Relaxed structures: TaSn4S5Se5

Sheets with different numbers of layers were taken from layered TaSn4S5Se5, stacked as in the bulk. Each sheet stands free in vacuum, and its atoms and in-plane lattice relaxed.

TaSn4S5Se5 (Cm), relaxed in rVV10:
{"group": "Cm", "cell": {"a": 13.709, "b": 3.77, "c": 14.689, "beta": 94.91}, "sites": [["S", "2a", 0.0678, 0.5, 0.6235], ["S", "2a", 0.1335, 0.5, 0.9792], ["S", "2a", 0.2347, 0, 0.7872], ["S", "2a", 0.2702, 0.5, 0.2287], ["S", "2a", 0.4695, 0.5, 0.8145], ["Se", "2a", 0.0545, 0, 0.1805], ["Se", "2a", 0.1518, 0, 0.4123], ["Se", "2a", 0.3386, 0.5, 0.5711], ["Se", "2a", 0.3591, 0, 0.0133], ["Se", "2a", 0.4213, 0, 0.3942], ["Sn", "2a", 0.0002, 0, 0.9935], ["Sn", "2a", 0.102, 0.5, 0.8016], ["Sn", "2a", 0.2011, 0, 0.6094], ["Sn", "2a", 0.415, 0, 0.203], ["Ta", "2a", 0.2806, 0.5, 0.3881]]}

TaSn4S5Se5 (Cm), relaxed in r2SCAN+rVV10:
{"group": "Cm", "cell": {"a": 13.8, "b": 3.681, "c": 14.449, "beta": 93.25}, "sites": [["S", "2a", 0.0681, 0.5, 0.6239], ["S", "2a", 0.1316, 0.5, 0.9777], ["S", "2a", 0.2293, 0, 0.7839], ["S", "2a", 0.2758, 0.5, 0.2279], ["S", "2a", 0.4718, 0.5, 0.8174], ["Se", "2a", 0.0491, 0, 0.1805], ["Se", "2a", 0.1565, 0, 0.4143], ["Se", "2a", 0.333, 0.5, 0.5727], ["Se", "2a", 0.3647, 0, 0.015], ["Se", "2a", 0.4225, 0, 0.391], ["Sn", "2a", 0.0025, 0, 0.9951], ["Sn", "2a", 0.1006, 0.5, 0.801], ["Sn", "2a", 0.1974, 0, 0.6068], ["Sn", "2a", 0.4118, 0, 0.2019], ["Ta", "2a", 0.2855, 0.5, 0.3909]]}

A sheet of TaSn4S5Se5 (Cm), 1 layer, relaxed in r2SCAN+D3(BJ):
15
Lattice="16.4398 -0.0009 0 -0.4122 3.6591 0 0 0 16.4374" pbc="T T F"
Se 8.619 0.971 6.461
Se 15.18 1.71 6.72
S 5.1 2.427 6.719
S 2.169 0.244 6.797
S 11.649 3.165 6.848
Ta 9.562 2.93 7.871
Sn 6.388 0.72 8.164
Sn 3.033 2.194 8.237
Sn 0.081 0.009 8.289
Sn 13.033 1.468 8.395
Se 10.613 1.196 9.579
Se 7.523 2.7 9.587
S 4.319 0.486 9.675
S 0.956 1.961 9.73
Se 13.969 3.426 9.957

A sheet of TaSn4S5Se5 (Cm), 1 layer, relaxed in rVV10:
15
Lattice="16.7528 -0.0051 0 -0.4209 3.7369 0 0 0 16.4374" pbc="T T F"
Se 8.781 0.989 6.336
S 5.175 2.475 6.693
S 2.196 0.247 6.815
Se 15.469 1.743 6.752
S 11.863 3.228 6.784
Ta 9.755 2.991 7.71
Sn 6.503 0.732 8.159
Sn 3.091 2.24 8.271
Sn 0.087 0.01 8.357
Sn 13.285 1.496 8.48
Se 10.729 1.209 9.506
Se 7.738 2.764 9.549
S 4.42 0.498 9.725
S 0.991 2.004 9.817
Se 14.241 3.496 10.076

A sheet of TaSn4S5Se5 (Cm), 1 layer, relaxed in r2SCAN+rVV10:
15
Lattice="16.4298 -0.0005 0 -0.4118 3.6561 0 0 0 16.4374" pbc="T T F"
Se 8.613 0.97 6.463
Se 15.171 1.709 6.719
S 5.098 2.425 6.717
S 2.166 0.244 6.795
S 11.643 3.163 6.847
Ta 9.555 2.928 7.874
Sn 6.385 0.719 8.163
Sn 3.031 2.193 8.236
Sn 0.08 0.009 8.289
Sn 13.025 1.467 8.393
Se 10.608 1.195 9.581
Se 7.519 2.698 9.588
S 4.317 0.486 9.675
S 0.956 1.959 9.731
Se 13.96 3.424 9.957

A sheet of TaSn4S5Se5 (Cm), 2 layers, relaxed in r2SCAN+D3(BJ):
30
Lattice="16.4481 0.0007 0 -0.412 3.6578 0 0 0 22.4348" pbc="T T F"
Se 8.625 0.972 6.456
Se 15.202 1.712 6.612
S 2.208 0.249 6.741
S 5.126 2.43 6.709
S 11.64 3.163 6.789
Ta 9.57 2.93 7.874
Sn 0.094 0.011 8.183
Sn 6.406 0.722 8.161
Sn 3.049 2.196 8.206
Sn 13.054 1.47 8.294
Se 10.656 1.2 9.548
Se 7.534 2.701 9.589
S 4.321 0.487 9.654
S 0.943 1.958 9.65
Se 14.002 3.429 9.846
Se 11.641 3.163 12.564
Se 2.14 0.241 12.73
S 8.544 0.962 12.768
S 5.185 2.436 12.795
S 15.058 1.696 12.912
Ta 12.987 1.463 13.98
Sn 6.45 0.727 14.244
Sn 9.394 2.91 14.235
Sn 3.085 2.2 14.283
Sn 0.012 0.001 14.437
S 4.371 0.492 15.727
Se 10.929 1.231 15.67
S 7.302 2.675 15.703
Se 13.644 3.389 15.673
Se 0.963 1.961 15.982

A sheet of TaSn4S5Se5 (Cm), 2 layers, relaxed in rVV10:
30
Lattice="16.7937 -0.0025 0 -0.4214 3.741 0 0 0 22.4348" pbc="T T F"
Se 8.772 0.988 6.398
Se 15.537 1.75 6.618
S 11.843 3.228 6.721
S 2.267 0.255 6.8
S 5.216 2.482 6.771
Ta 9.774 2.995 7.752
Sn 0.1 0.011 8.236
Sn 6.528 0.735 8.25
Sn 13.333 1.502 8.343
Sn 3.109 2.244 8.304
Se 10.814 1.218 9.502
Se 7.771 2.77 9.626
S 4.416 0.497 9.783
S 0.953 2.002 9.754
Se 14.301 3.505 9.926
Se 11.887 3.233 12.455
Se 2.171 0.245 12.687
S 8.729 0.983 12.716
S 5.305 2.492 12.736
S 15.35 1.729 12.848
Ta 13.268 1.495 13.852
Sn 6.591 0.742 14.216
Sn 9.586 2.974 14.227
Sn 3.16 2.25 14.255
Sn 0.021 0.002 14.498
Se 11.218 1.264 15.645
Se 13.858 3.455 15.616
S 4.477 0.504 15.725
S 7.456 2.734 15.711
Se 1.022 2.009 16.047

A sheet of TaSn4S5Se5 (Cm), 2 layers, relaxed in r2SCAN+rVV10:
30
Lattice="16.4452 0.0012 0 -0.4118 3.6561 0 0 0 22.4348" pbc="T T F"
Se 8.623 0.971 6.448
Se 15.196 1.712 6.609
S 2.201 0.248 6.733
S 5.121 2.428 6.695
S 11.636 3.162 6.783
Ta 9.565 2.929 7.867
Sn 6.402 0.721 8.147
Sn 0.091 0.01 8.18
Sn 3.045 2.194 8.196
Sn 13.049 1.47 8.291
Se 10.649 1.2 9.544
S 4.319 0.486 9.645
S 0.943 1.957 9.648
Se 7.527 2.699 9.579
Se 13.996 3.428 9.846
Se 11.642 3.163 12.565
Se 2.145 0.242 12.74
S 8.544 0.962 12.77
S 5.185 2.435 12.803
S 15.06 1.696 12.916
Ta 12.988 1.463 13.984
Sn 9.395 2.91 14.239
Sn 6.452 0.727 14.253
Sn 3.088 2.199 14.295
Sn 0.015 0.002 14.445
S 4.374 0.493 15.739
Se 10.931 1.231 15.673
S 7.306 2.674 15.711
Se 13.644 3.388 15.677
Se 0.965 1.96 15.993
